Relaxed structures: IrCu3N

In IrCu3N, every Cu atom was replaced by Li, Mn, Ag or Au. Each began in the structure of IrCu3N, and the atoms and the lattice relaxed within its symmetry.

IrAu3N (Pm-3m), held on the lattice of IrCu3N, relaxed in PBEsol (VASP):
{"group": "Pm-3m", "cell": {"a": 3.813}, "sites": [["Au", "3c", 0, 0.5, 0.5], ["Ir", "1a", 0, 0, 0], ["N", "1b", 0.5, 0.5, 0.5]]}
